Relaxed structures from a DFT study of interstitial Ni in HfO2 (Pca21)

They can include metastable forms and reference structures, such as a clean host or a free molecule. Learned potentials proposed many of the starting structures, and made any amorphous part.

A periodic cell (Hf64NiO128, charge +3, atomic moments summing to 1 μB), relaxed in r2SCAN:
193
Lattice="0 10.0601 10.1175 0 10.0601 -10.1175 -10.4923 10.0601 0" pbc="T T T"
O -3.825 14.913 -8.85
O -1.065 10.158 -8.806
O -6.445 15.304 -8.845
O -1.916 12.89 -8.336
O -7.13 17.975 -8.318
Hf -5.419 13.923 -7.58
Hf -8.025 16.27 -7.58
Hf -2.805 11.257 -7.539
Hf -0.265 8.776 -7.447
O -9.352 19.996 -6.398
O -1.485 10.212 -6.272
O -4.045 14.915 -6.318
O -6.672 15.292 -6.318
O -3.359 12.239 -5.764
O -5.96 12.928 -5.771
O -0.757 12.906 -5.787
O -8.631 17.308 -5.827
O -3.345 17.279 -5.787
O -5.961 17.937 -5.805
O -0.763 7.845 -5.721
O -8.666 22.345 -5.613
Hf -7.694 13.912 -5.052
Hf -5.079 16.266 -5.053
Hf -7.702 18.93 -5.052
Hf -2.522 8.862 -5.011
Hf -5.095 11.243 -5.049
Hf -2.466 13.926 -5.046
Hf -10.318 16.225 -5.027
Hf -10.412 21.299 -5.009
O -1.21 5.217 -3.782
O -3.865 9.872 -3.782
O -6.479 10.249 -3.781
O -1.244 10.23 -3.771
O -9.078 14.905 -3.789
O -3.858 14.887 -3.781
O -6.454 15.268 -3.797
O -1.232 15.275 -3.785
O -9.103 19.924 -3.834
O -3.842 19.934 -3.789
O -6.466 20.309 -3.817
O -9.096 24.955 -3.785
O -1.905 12.902 -3.274
O -4.541 17.263 -3.25
O -7.155 17.943 -3.284
O -7.155 22.981 -3.255
O -1.925 7.888 -3.216
O -4.538 12.223 -3.224
O -7.152 12.909 -3.237
O -9.774 17.263 -3.25
O -1.929 17.944 -3.246
O -9.826 22.258 -3.192
Hf -8.079 11.2 -2.637
Hf -2.76 11.22 -2.56
Hf -5.403 13.92 -2.56
Hf -0.183 3.859 -2.522
Hf -2.791 6.202 -2.508
Hf -5.419 8.871 -2.529
Hf -0.161 8.888 -2.522
Hf -0.173 13.906 -2.508
Hf -8.038 16.289 -2.538
Hf -2.805 16.267 -2.528
Hf -5.41 18.962 -2.526
Hf -8.044 21.292 -2.536
O -1.402 5.215 -1.259
O -3.993 9.853 -1.266
O -6.795 10.236 -1.266
O -1.391 10.26 -1.251
O -9.27 14.909 -1.259
O -6.618 15.273 -1.287
O -1.408 15.298 -1.261
O -9.263 19.92 -1.277
O -4.039 19.93 -1.253
O -6.651 20.312 -1.279
O -9.279 24.96 -1.263
O -4.048 14.878 -1.249
O -3.222 12.299 -0.785
O -8.595 27.301 -0.777
O -0.665 2.861 -0.715
O -3.315 7.201 -0.711
O -5.946 7.88 -0.74
O -0.672 7.887 -0.724
O -8.548 12.323 -0.725
O -0.671 12.95 -0.692
O -8.548 17.243 -0.715
O -3.32 17.259 -0.718
O -5.947 17.942 -0.737
O -0.716 17.941 -0.727
O -8.548 22.294 -0.727
O -3.326 22.313 -0.73
O -5.941 22.989 -0.705
O -6.021 12.775 -0.597
Hf -2.449 3.859 0.01
Hf -5.051 6.188 0.006
Hf -7.68 8.725 0.004
Hf -2.387 8.858 0.014
Hf -4.722 11.263 0.043
Hf -2.398 13.971 0.021
Hf -7.718 14.133 -0.004
Hf -10.324 16.279 0.02
Hf -5.042 16.295 0.003
Hf -2.44 18.937 0.021
Hf -7.681 18.955 0
Hf -10.29 21.302 0.003
Hf -5.058 21.304 0.014
Hf -7.696 23.979 0.01
Hf -10.326 26.322 -0.015
Hf -10.37 11.242 0.052
Ni -7.299 11.433 0.232
O -8.632 10.281 1.084
O -6.181 10.265 1.145
O -1.206 5.217 1.27
O -3.664 9.924 1.295
O -1.13 10.251 1.291
O -9.069 14.942 1.286
O -3.817 14.914 1.273
O -6.448 15.267 1.26
O -1.182 15.305 1.282
O -9.03 19.954 1.259
O -3.768 19.961 1.283
O -6.419 20.302 1.263
O -9.069 25.02 1.272
O -7.205 12.851 1.694
O -9.706 27.478 1.704
O -4.514 7.238 1.788
O -1.881 7.872 1.803
O -4.437 12.289 1.818
O -1.877 12.933 1.803
O -9.771 17.279 1.806
O -4.536 17.27 1.805
O -7.152 17.948 1.812
O -1.933 17.913 1.836
O -9.752 22.319 1.807
O -4.539 22.302 1.826
O -7.157 22.996 1.817
O -9.819 12.269 1.886
Hf -2.789 6.215 2.538
Hf -0.145 8.89 2.543
Hf -5.392 13.929 2.526
Hf -0.154 13.915 2.539
Hf -5.41 18.952 2.538
Hf -8.026 21.305 2.537
Hf -0.2 3.878 2.558
Hf -5.375 8.881 2.56
Hf -2.705 11.27 2.6
Hf -2.808 16.243 2.555
Hf -8.046 16.308 2.57
Hf -8.091 11.392 2.823
O -1.431 5.223 3.806
O -4.044 9.896 3.803
O -6.691 10.208 3.761
O -1.401 10.239 3.831
O -9.291 14.904 3.809
O -4.059 14.876 3.801
O -6.651 15.268 3.788
O -1.418 15.27 3.811
O -9.278 19.941 3.789
O -4.071 19.933 3.815
O -6.663 20.31 3.802
O -9.276 24.976 3.796
O -6.068 12.826 4.208
O -0.71 7.884 4.346
O -0.722 12.899 4.325
O -3.354 17.246 4.341
O -5.968 17.936 4.332
O -3.344 12.25 4.369
O -8.589 17.262 4.35
O -8.581 22.289 4.365
Hf -7.694 18.938 5.049
Hf -2.45 8.874 5.086
Hf -5.072 11.237 5.072
Hf -2.451 13.919 5.09
Hf -7.692 13.979 5.105
Hf -10.347 16.269 5.082
Hf -5.079 16.267 5.066
Hf -10.333 21.285 5.06
O -3.835 14.917 6.329
O -6.458 15.274 6.32
O -9.099 19.908 6.298
O -1.215 10.256 6.355
O -4.543 12.244 6.852
O -1.911 12.921 6.883
O -9.793 17.262 6.873
O -4.537 17.284 6.861
O -7.157 17.943 6.864
O -9.786 22.299 6.875
Hf -0.184 8.886 7.611
Hf -2.798 11.23 7.603
Hf -5.415 13.91 7.616
Hf -8.047 16.25 7.573
O -9.357 19.99 8.849
O -1.448 10.263 8.902
O -4.029 14.906 8.857
O -6.659 15.283 8.852

A periodic cell (Hf64NiO128, charge +2, atomic moments summing to 1.9 μB), relaxed in r2SCAN:
193
Lattice="0 10.0601 10.1175 0 10.0601 -10.1175 -10.4923 10.0601 0" pbc="T T T"
O -1.226 10.258 -8.858
O -3.845 14.91 -8.85
O -9.106 19.932 -8.86
O -6.467 15.287 -8.846
O -1.933 12.93 -8.299
O -7.203 17.958 -8.316
Hf -0.195 8.9 -7.586
Hf -2.815 11.247 -7.576
Hf -5.425 13.924 -7.581
Hf -8.04 16.29 -7.569
O -1.452 10.249 -6.322
O -4.052 14.913 -6.318
O -6.671 15.281 -6.317
O -9.333 19.953 -6.327
O -6.748 20.313 -6.301
O -0.725 7.893 -5.774
O -3.339 12.243 -5.765
O -5.958 12.904 -5.795
O -0.722 12.934 -5.774
O -8.601 17.282 -5.777
O -3.37 17.292 -5.802
O -6.001 17.932 -5.787
O -8.612 22.319 -5.78
Hf -2.467 8.895 -5.051
Hf -5.09 16.274 -5.051
Hf -10.344 21.307 -5.054
Hf -5.077 11.255 -5.021
Hf -7.683 13.938 -5.034
Hf -2.462 13.922 -5.049
Hf -10.328 16.303 -5.027
Hf -7.731 18.952 -5.044
O -1.224 5.214 -3.802
O -3.817 9.876 -3.777
O -6.41 10.229 -3.753
O -1.218 10.255 -3.788
O -9.082 14.909 -3.783
O -3.836 14.916 -3.786
O -6.45 15.288 -3.781
O -1.208 15.287 -3.786
O -9.097 19.94 -3.801
O -3.841 19.961 -3.781
O -6.476 20.299 -3.765
O -9.087 24.977 -3.789
O -1.917 7.883 -3.255
O -7.134 12.915 -3.252
O -4.535 17.286 -3.26
O -7.156 22.965 -3.269
O -4.528 12.242 -3.236
O -1.922 12.927 -3.243
O -9.789 17.265 -3.238
O -7.169 17.948 -3.239
O -1.918 17.939 -3.248
O -9.793 22.296 -3.239
Hf -0.187 3.909 -2.495
Hf -2.803 6.211 -2.522
Hf -5.375 8.874 -2.494
Hf -0.186 8.886 -2.535
Hf -7.98 11.247 -2.482
Hf -2.789 11.243 -2.518
Hf -5.414 13.929 -2.515
Hf -0.184 13.913 -2.518
Hf -8.032 16.273 -2.509
Hf -2.802 16.266 -2.516
Hf -5.428 18.941 -2.502
Hf -8.041 21.292 -2.536
O -1.423 5.219 -1.269
O -4.025 9.877 -1.255
O -1.405 10.254 -1.254
O -9.283 14.904 -1.256
O -6.655 15.28 -1.255
O -1.428 15.272 -1.261
O -9.276 19.918 -1.289
O -4.042 19.939 -1.255
O -9.299 24.974 -1.259
O -6.644 10.24 -1.246
O -4.031 14.894 -1.249
O -6.667 20.319 -1.241
O -8.579 22.31 -0.754
O -0.722 2.864 -0.727
O -3.342 7.227 -0.726
O -5.963 7.891 -0.702
O -0.722 7.886 -0.728
O -8.558 12.216 -0.674
O -3.345 12.229 -0.697
O -5.973 12.909 -0.734
O -0.727 12.911 -0.716
O -8.58 17.269 -0.714
O -3.339 17.268 -0.716
O -5.952 17.947 -0.715
O -0.723 17.955 -0.735
O -3.336 22.308 -0.73
O -5.964 22.987 -0.708
O -8.597 27.338 -0.729
Hf -10.281 21.278 -0.081
Hf -2.461 3.856 0.023
Hf -5.089 6.211 0.016
Hf -7.72 8.898 0.006
Hf -2.453 8.879 0.004
Hf -10.332 11.239 -0.001
Hf -5.113 11.227 -0.021
Hf -7.708 13.917 0.019
Hf -2.465 13.911 -0.006
Hf -10.326 16.261 -0.008
Hf -5.075 16.269 0.006
Hf -7.698 18.952 0.02
Hf -2.471 18.964 0.008
Hf -5.082 21.299 0.014
Hf -7.702 23.977 0.013
Hf -10.328 26.355 -0.008
O -1.24 15.288 1.246
O -9.022 20.002 1.249
O -1.217 5.224 1.263
O -3.884 9.852 1.267
O -1.115 10.239 1.273
O -6.489 10.265 1.275
O -9.09 14.909 1.267
O -3.832 14.888 1.281
O -6.469 15.298 1.27
O -3.84 19.935 1.277
O -6.433 20.325 1.302
O -9.081 25.009 1.265
O -9.743 22.435 1.726
O -4.568 7.204 1.817
O -1.938 7.875 1.788
O -9.818 12.241 1.806
O -4.639 12.277 1.77
O -7.203 12.95 1.833
O -9.783 17.259 1.767
O -4.557 17.265 1.815
O -7.167 17.95 1.807
O -1.934 17.95 1.803
O -4.543 22.313 1.802
O -7.173 22.987 1.808
O -9.816 27.323 1.816
O -1.89 12.828 1.895
Hf -0.185 3.864 2.539
Hf -2.825 6.193 2.536
Hf -5.487 8.867 2.542
Hf -8.077 11.247 2.533
Hf -5.467 13.962 2.546
Hf -0.141 14.107 2.508
Hf -8.049 16.27 2.521
Hf -2.828 16.292 2.537
Hf -5.435 18.946 2.548
Hf -0.212 8.755 2.564
Hf -3.098 11.238 2.579
Hf -8.013 21.315 2.565
Ni -0.58 11.483 2.754
O -1.679 10.189 3.731
O -9.617 20.232 3.672
O -1.435 5.235 3.8
O -4.215 9.918 3.826
O -9.3 14.948 3.8
O -4.059 14.915 3.802
O -6.691 15.306 3.808
O -1.424 15.272 3.787
O -4.092 19.958 3.809
O -6.769 20.252 3.83
O -9.297 25.002 3.807
O -0.678 12.859 4.247
O -0.751 7.884 4.345
O -5.993 12.937 4.333
O -3.342 17.272 4.337
O -8.649 17.384 4.26
O -3.42 12.275 4.35
O -5.95 17.927 4.361
O -8.554 22.334 4.39
Hf -2.515 8.875 5.096
Hf -5.164 11.27 5.122
Hf -7.721 13.92 5.067
Hf -2.477 13.928 5.054
Hf -10.341 16.263 5.074
Hf -5.076 16.253 5.08
Hf -7.639 18.876 5.159
Hf -10.279 21.394 5.297
O -1.193 10.221 6.316
O -3.822 14.887 6.326
O -6.459 15.277 6.338
O -9.026 19.981 6.289
O -1.85 12.859 6.775
O -9.757 17.298 6.838
O -4.542 12.251 6.899
O -4.532 17.255 6.871
O -7.132 17.921 6.895
O -9.725 22.338 6.988
Hf -0.181 8.873 7.604
Hf -2.805 11.243 7.603
Hf -5.429 13.924 7.615
Hf -8.051 16.241 7.613
O -1.42 10.255 8.846
O -9.278 19.937 8.831
O -4.047 14.922 8.857
O -6.677 15.278 8.867

A periodic cell (Hf32NiO64, charge -2), relaxed in r2SCAN:
97
Lattice="10.4923 0 0 5.2462 -10.0601 0 5.2462 0 -10.1175" pbc="T T T"
Hf 15.916 -8.893 -10.099
Hf 18.547 -6.21 -10.106
Hf 15.892 -3.873 -10.073
Hf 10.678 -3.835 -10.065
Hf 8.052 -1.171 -10.113
Hf 13.126 -6.317 -9.992
O 11.279 -7.247 -9.102
O 19.814 -9.828 -8.895
O 9.295 -4.839 -8.854
O 6.693 -0.113 -8.884
O 14.562 -9.895 -8.849
O 17.169 -5.224 -8.842
O 12.016 -4.984 -8.832
O 14.573 -4.878 -8.813
O 11.951 -0.18 -8.843
O 16.445 -7.908 -8.276
O 8.563 -7.189 -8.299
O 5.984 -2.844 -8.289
O 11.221 -2.799 -8.271
O 8.579 -2.171 -8.288
O 13.87 -2.157 -8.337
O 13.775 -7.221 -8.197
Ni 10.592 -8.556 -7.839
Hf 18.22 -8.899 -7.55
Hf 15.589 -6.216 -7.573
Hf 7.711 -3.859 -7.581
Hf 13.031 -3.804 -7.555
Hf 10.335 -1.166 -7.566
Hf 10.364 -6.195 -7.517
Hf 5.11 -1.112 -7.536
Hf 12.972 -8.928 -7.445
O 8.975 -10.034 -6.285
O 14.358 -9.919 -6.281
O 6.481 -5.261 -6.32
O 11.765 -5.26 -6.301
O 14.366 -4.859 -6.305
O 9.115 -4.822 -6.314
O 11.685 -0.197 -6.322
O 6.592 -0.451 -6.223
O 15.069 -7.215 -5.771
O 12.411 -2.901 -5.75
O 4.54 -2.246 -5.773
O 7.21 -7.916 -5.748
O 7.221 -2.967 -5.713
O 9.817 -2.204 -5.742
O 12.542 -7.991 -5.586
O 9.812 -7.083 -5.6
Hf 10.693 -8.902 -5.21
Hf 15.915 -8.909 -5.053
Hf 8.061 -6.201 -5.029
Hf 13.305 -6.206 -5.038
Hf 5.45 -3.879 -5.045
Hf 10.672 -3.91 -5.037
Hf 8.066 -1.237 -5.003
Hf 13.275 -1.249 -5.008
O 9.313 -9.902 -3.83
O 14.545 -9.903 -3.791
O 6.665 -5.241 -3.758
O 11.914 -5.23 -3.77
O 14.533 -4.845 -3.789
O 6.678 -0.197 -3.756
O 11.898 -0.227 -3.821
O 9.284 -4.839 -3.748
O 5.949 -7.918 -3.278
O 13.823 -7.2 -3.281
O 11.184 -7.891 -3.182
O 8.568 -7.206 -3.236
O 5.954 -2.869 -3.237
O 11.213 -2.874 -3.247
O 3.34 -2.189 -3.198
O 8.58 -2.217 -3.194
Hf 7.752 -8.936 -2.619
Hf 12.921 -8.858 -2.539
Hf 5.065 -6.217 -2.546
Hf 10.281 -6.245 -2.464
Hf 7.697 -3.899 -2.468
Hf 12.937 -3.875 -2.493
Hf 5.109 -1.16 -2.53
Hf 10.318 -1.206 -2.53
O 9.097 -9.883 -1.283
O 14.32 -9.909 -1.305
O 3.819 -4.851 -1.257
O 1.252 -0.256 -1.319
O 6.39 -5.236 -1.218
O 11.674 -5.219 -1.24
O 9.014 -4.882 -1.204
O 6.462 -0.188 -1.245
O 7.215 -7.935 -0.935
O 4.395 -7.287 -0.92
O 12.379 -7.881 -0.7
O 1.93 -2.877 -0.689
O 7.159 -2.831 -0.722
O 4.556 -2.161 -0.694
O 9.801 -2.191 -0.716
O 9.748 -7.215 -0.632
Hf 5.463 -8.844 -0.205
Hf 8.057 -1.163 -0.004

A periodic cell (Hf64NiO128, charge +3, atomic moments summing to 1 μB), relaxed in r2SCAN:
193
Lattice="0 10.0601 10.1175 0 10.0601 -10.1175 -10.4923 10.0601 0" pbc="T T T"
O -6.312 15.332 -8.882
O -1.198 10.245 -8.843
O -9.065 19.965 -8.83
O -7.257 17.803 -8.5
O -1.881 12.902 -8.312
Hf -0.189 8.89 -7.559
Hf -2.781 11.239 -7.576
Hf -5.38 13.9 -7.534
Hf -8.125 16.277 -7.367
O -1.417 10.251 -6.312
O -4.037 14.923 -6.31
O -6.685 15.235 -6.316
O -9.281 19.933 -6.309
O -6.02 17.88 -5.901
O -0.73 7.888 -5.77
O -3.329 12.244 -5.778
O -5.941 12.909 -5.782
O -0.7 12.916 -5.762
O -3.332 17.277 -5.75
O -8.573 22.289 -5.754
O -8.628 17.292 -5.698
Hf -5.065 11.23 -5.051
Hf -2.454 8.889 -5.048
Hf -7.699 13.897 -5.019
Hf -2.442 13.904 -5.024
Hf -10.378 16.278 -5.001
Hf -5.07 16.267 -5.037
Hf -7.687 18.982 -5.031
Hf -10.337 21.295 -5.035
O -1.223 5.205 -3.775
O -3.846 9.856 -3.781
O -6.449 10.244 -3.798
O -1.221 10.246 -3.782
O -9.08 14.907 -3.785
O -3.828 14.906 -3.782
O -6.445 15.277 -3.791
O -1.204 15.284 -3.767
O -9.084 19.925 -3.788
O -3.823 19.949 -3.793
O -6.451 20.306 -3.8
O -9.09 24.942 -3.81
O -1.898 7.872 -3.261
O -4.532 17.279 -3.261
O -7.145 17.947 -3.266
O -4.531 12.23 -3.242
O -7.144 12.919 -3.248
O -1.916 12.916 -3.23
O -9.797 17.251 -3.208
O -1.902 17.957 -3.233
O -9.784 22.292 -3.234
O -7.15 22.98 -3.225
Hf -2.755 6.184 -2.561
Hf -5.395 8.895 -2.555
Hf -0.151 3.864 -2.516
Hf -0.166 8.883 -2.507
Hf -2.796 11.232 -2.525
Hf -8.04 11.261 -2.545
Hf -5.398 13.926 -2.511
Hf -0.174 13.916 -2.502
Hf -8.028 16.268 -2.514
Hf -2.791 16.268 -2.516
Hf -5.406 18.949 -2.506
Hf -8.042 21.277 -2.54
O -1.391 5.226 -1.252
O -6.613 10.277 -1.288
O -1.4 10.269 -1.255
O -9.264 14.898 -1.253
O -4.029 14.908 -1.252
O -6.646 15.282 -1.257
O -9.269 19.935 -1.263
O -4.025 19.943 -1.261
O -6.647 20.328 -1.263
O -9.319 25.03 -1.262
O -4.035 9.845 -1.246
O -1.431 15.288 -1.232
O -6.794 25.441 -1.163
O -3.232 7.242 -0.755
O -0.678 2.858 -0.721
O -0.671 7.915 -0.692
O -8.548 12.216 -0.705
O -3.314 12.225 -0.712
O -5.931 12.924 -0.706
O -0.696 12.928 -0.701
O -8.549 17.268 -0.712
O -3.319 17.277 -0.719
O -5.939 17.959 -0.713
O -0.663 17.95 -0.711
O -8.582 22.276 -0.746
O -3.322 22.303 -0.721
O -5.949 23.02 -0.717
O -8.547 27.436 -0.74
O -5.962 7.826 -0.609
Hf -2.389 3.828 0.018
Hf -4.739 6.214 0.043
Hf -2.397 8.935 0.024
Hf -7.725 9.128 -0.023
Hf -10.325 11.255 0.029
Hf -5.034 11.262 0.013
Hf -7.681 13.922 0.014
Hf -2.451 13.916 0.016
Hf -10.289 16.274 0.018
Hf -5.064 16.272 0.019
Hf -7.684 18.952 0.013
Hf -2.446 18.951 0.016
Hf -10.321 21.288 0
Hf -5.053 21.294 0.008
Hf -7.72 23.843 0.045
Hf -10.381 26.316 0.048
Ni -7.24 26.606 0.211
O -3.713 4.876 1.292
O -1.15 5.219 1.289
O -3.803 9.888 1.278
O -6.445 10.209 1.269
O -1.183 10.265 1.28
O -9.041 14.913 1.276
O -3.809 14.911 1.28
O -1.175 15.249 1.29
O -6.433 15.28 1.283
O -9.067 19.958 1.271
O -3.825 19.952 1.262
O -6.442 20.331 1.272
O -8.939 25.079 1.251
O -4.454 7.245 1.819
O -1.882 7.897 1.813
O -9.77 12.246 1.82
O -4.529 12.233 1.822
O -7.145 12.912 1.824
O -1.911 12.91 1.826
O -9.756 17.272 1.829
O -4.534 17.271 1.823
O -1.923 17.942 1.808
O -7.153 17.963 1.823
O -4.516 22.325 1.804
O -9.729 22.363 1.763
O -7.132 22.998 1.819
O -9.829 27.322 1.866
Hf -0.144 3.862 2.549
Hf -5.36 8.904 2.54
Hf -0.149 8.884 2.543
Hf -5.405 13.923 2.544
Hf -8.02 16.271 2.548
Hf -5.413 18.951 2.542
Hf -8.027 21.286 2.546
Hf -2.717 6.23 2.599
Hf -2.778 11.239 2.552
Hf -8.043 11.273 2.578
Hf -0.2 13.882 2.579
Hf -2.802 16.273 2.562
O -1.397 5.209 3.829
O -4.041 9.851 3.794
O -6.642 10.233 3.784
O -1.407 10.241 3.808
O -9.269 14.904 3.799
O -4.046 14.902 3.81
O -6.65 15.278 3.828
O -1.441 15.267 3.822
O -9.269 19.941 3.797
O -4.03 19.939 3.798
O -6.656 20.312 3.8
O -9.334 24.978 3.82
O -0.709 7.873 4.335
O -3.333 12.218 4.348
O -0.722 12.897 4.337
O -8.581 22.305 4.332
O -5.953 12.909 4.352
O -8.568 17.255 4.376
O -3.341 17.26 4.364
O -5.947 17.952 4.356
Hf -2.436 8.889 5.085
Hf -5.069 11.229 5.059
Hf -7.685 13.906 5.069
Hf -2.47 13.9 5.075
Hf -10.326 16.254 5.059
Hf -5.075 16.267 5.08
Hf -7.688 18.946 5.069
Hf -10.314 21.284 5.07
O -1.2 10.254 6.333
O -3.839 14.892 6.327
O -9.074 19.935 6.33
O -6.46 15.277 6.386
O -4.532 12.239 6.865
O -1.905 12.914 6.879
O -9.781 17.271 6.873
O -4.528 17.253 6.903
O -7.144 17.949 6.889
O -9.766 22.306 6.862
Hf -8.083 16.253 7.484
Hf -0.177 8.897 7.592
Hf -2.772 11.231 7.602
Hf -5.386 13.868 7.587
O -3.997 14.884 8.848
O -1.4 10.248 8.86
O -9.273 19.956 8.857

A periodic cell (Hf32NiO64, charge +1, atomic moments summing to 1 μB), relaxed in r2SCAN:
97
Lattice="10.4923 0 0 5.2462 -10.0601 0 5.2462 0 -10.1175" pbc="T T T"
Hf 10.638 -8.896 -10.102
Hf 16.116 -8.881 -10.113
Hf 8.01 -1.226 -10.087
Ni 13.692 -8.568 -9.906
O 14.583 -9.917 -8.864
O 19.778 -9.88 -8.853
O 11.889 -5.204 -8.868
O 17.142 -5.233 -8.873
O 9.277 -4.846 -8.868
O 14.508 -4.849 -8.876
O 11.96 -0.186 -8.856
O 6.615 -0.276 -8.806
O 13.772 -7.261 -8.378
O 11.165 -7.909 -8.304
O 16.477 -7.889 -8.314
O 8.571 -7.209 -8.325
O 5.936 -2.897 -8.307
O 11.191 -2.851 -8.319
O 8.568 -2.207 -8.314
O 13.817 -2.19 -8.314
Hf 18.218 -8.892 -7.562
Hf 10.301 -6.215 -7.59
Hf 15.557 -6.222 -7.617
Hf 7.682 -3.878 -7.589
Hf 12.923 -3.85 -7.582
Hf 5.058 -1.205 -7.589
Hf 10.313 -1.196 -7.573
Hf 12.85 -8.937 -7.498
O 14.311 -4.866 -6.352
O 9.062 -9.902 -6.314
O 14.29 -9.906 -6.322
O 6.432 -5.25 -6.346
O 11.688 -5.231 -6.337
O 9.061 -4.864 -6.338
O 6.411 -0.206 -6.294
O 11.682 -0.2 -6.34
O 7.153 -7.909 -5.768
O 12.371 -7.891 -5.759
O 9.764 -7.225 -5.799
O 14.996 -7.238 -5.85
O 7.151 -2.884 -5.781
O 12.391 -2.875 -5.786
O 4.517 -2.205 -5.782
O 9.773 -2.195 -5.785
Hf 15.882 -8.9 -5.091
Hf 8.031 -6.217 -5.064
Hf 13.279 -6.211 -5.069
Hf 5.404 -3.878 -5.076
Hf 10.641 -3.877 -5.062
Hf 8.023 -1.205 -5.051
Hf 13.275 -1.204 -5.061
Hf 10.631 -8.893 -5.034
O 9.258 -9.885 -3.786
O 14.521 -9.881 -3.804
O 6.645 -5.224 -3.81
O 11.895 -5.234 -3.813
O 9.264 -4.852 -3.811
O 14.516 -4.854 -3.816
O 6.646 -0.201 -3.801
O 11.88 -0.214 -3.82
O 5.934 -7.89 -3.302
O 8.578 -7.222 -3.271
O 13.828 -7.214 -3.28
O 11.187 -2.87 -3.26
O 5.939 -2.85 -3.269
O 3.32 -2.182 -3.252
O 11.196 -7.904 -3.24
O 8.572 -2.167 -3.248
Hf 7.652 -8.902 -2.613
Hf 12.964 -8.909 -2.571
Hf 7.679 -3.842 -2.563
Hf 5.068 -6.214 -2.541
Hf 10.318 -6.218 -2.541
Hf 12.928 -3.871 -2.549
Hf 5.065 -1.188 -2.529
Hf 10.325 -1.179 -2.529
O 14.328 -9.87 -1.272
O 9.027 -9.841 -1.256
O 6.443 -5.177 -1.29
O 11.708 -5.226 -1.284
O 3.835 -4.832 -1.285
O 9.088 -4.793 -1.301
O 1.197 -0.153 -1.27
O 6.488 -0.218 -1.285
O 12.471 -7.875 -0.762
O 7.09 -7.754 -0.84
O 4.545 -7.201 -0.733
O 9.823 -7.168 -0.713
O 1.907 -2.87 -0.74
O 7.162 -2.865 -0.726
O 4.527 -2.158 -0.732
O 9.804 -2.166 -0.717
Hf 13.305 -6.179 -0.008
Hf 8.013 -6.039 -0.045
Hf 10.672 -3.86 -0.01
Hf 5.398 -3.833 -0.004
Hf 8.062 -1.197 -0.008

A periodic cell (Hf32NiO64, charge +4), relaxed in HSE06:
97
Lattice="10.4923 0 0 5.2462 -10.0601 0 5.2462 0 -10.1175" pbc="T T T"
Hf 10.658 -8.86 -10.056
Hf 18.589 -6.123 -10.114
Hf 13.416 -1.225 -10.081
Hf 16.409 -8.862 -10.042
Ni 13.794 -8.658 -9.906
O 12.521 -9.711 -9.085
O 14.903 -9.839 -9
O 11.89 -5.169 -8.827
O 17.172 -5.166 -8.837
O 14.524 -4.893 -8.845
O 9.288 -4.788 -8.835
O 12.282 -0.031 -8.812
O 14.905 -0.019 -8.826
O 13.772 -7.373 -8.566
O 8.633 -7.236 -8.405
O 11.229 -2.782 -8.35
O 6.047 -2.729 -8.439
O 16.581 -7.799 -8.272
O 13.864 -2.261 -8.286
O 8.581 -2.119 -8.329
O 11.2 -7.841 -8.21
Hf 10.276 -6.19 -7.566
Hf 15.608 -6.183 -7.594
Hf 7.711 -3.831 -7.584
Hf 12.904 -3.847 -7.529
Hf 10.33 -1.182 -7.544
Hf 18.286 -8.766 -7.389
Hf 5.033 -1.339 -7.401
Hf 12.908 -8.668 -7.218
O 6.405 -0.113 -6.405
O 14.27 -9.939 -6.349
O 6.425 -5.235 -6.318
O 11.669 -5.233 -6.295
O 14.33 -4.864 -6.321
O 9.032 -4.849 -6.297
O 11.64 -0.146 -6.318
O 9.016 -9.957 -6.233
O 14.744 -7.371 -6.055
O 9.61 -7.305 -5.864
O 7.033 -2.809 -5.867
O 12.337 -2.866 -5.783
O 9.719 -2.217 -5.837
O 17.516 -7.839 -5.705
O 4.44 -2.237 -5.668
O 12.228 -7.816 -5.561
Hf 15.815 -8.893 -5.075
Hf 7.995 -1.213 -5.067
Hf 10.537 -8.915 -4.99
Hf 8.008 -6.183 -5.009
Hf 13.255 -6.135 -5.006
Hf 5.395 -3.9 -5.019
Hf 10.603 -3.863 -5.036
Hf 13.195 -1.228 -4.984
O 14.463 -9.881 -3.816
O 11.832 -5.257 -3.768
O 6.621 -5.203 -3.774
O 9.254 -4.871 -3.778
O 14.47 -4.835 -3.791
O 6.589 -0.225 -3.844
O 11.805 -0.197 -3.816
O 9.197 -9.892 -3.708
O 5.912 -7.876 -3.261
O 13.855 -7.216 -3.314
O 11.191 -2.848 -3.282
O 8.565 -2.19 -3.31
O 11.138 -7.959 -3.169
O 8.571 -7.225 -3.246
O 5.95 -2.858 -3.242
O 3.297 -2.163 -3.179
Hf 7.61 -8.911 -2.636
Hf 12.966 -8.917 -2.602
Hf 5.054 -6.193 -2.511
Hf 10.328 -6.235 -2.545
Hf 12.903 -3.871 -2.542
Hf 7.705 -3.833 -2.525
Hf 5.101 -1.205 -2.535
Hf 10.299 -1.16 -2.525
O 6.468 -5.195 -1.26
O 9.122 -4.883 -1.279
O 3.85 -4.8 -1.27
O 1.158 -0.165 -1.251
O 6.524 -0.233 -1.274
O 8.901 -9.78 -1.179
O 14.327 -9.849 -1.24
O 11.681 -5.272 -1.242
O 12.559 -7.785 -0.853
O 12.392 -2.922 -0.76
O 9.793 -2.235 -0.796
O 7.258 -7.814 -0.725
O 4.638 -7.149 -0.704
O 7.198 -2.877 -0.705
O 4.542 -2.124 -0.736
O 9.733 -7.415 -0.549
Hf 7.981 -5.977 -0.011
Hf 10.675 -3.876 -0.008
Hf 5.425 -3.808 0.001
Hf 2.79 -1.335 -0.013
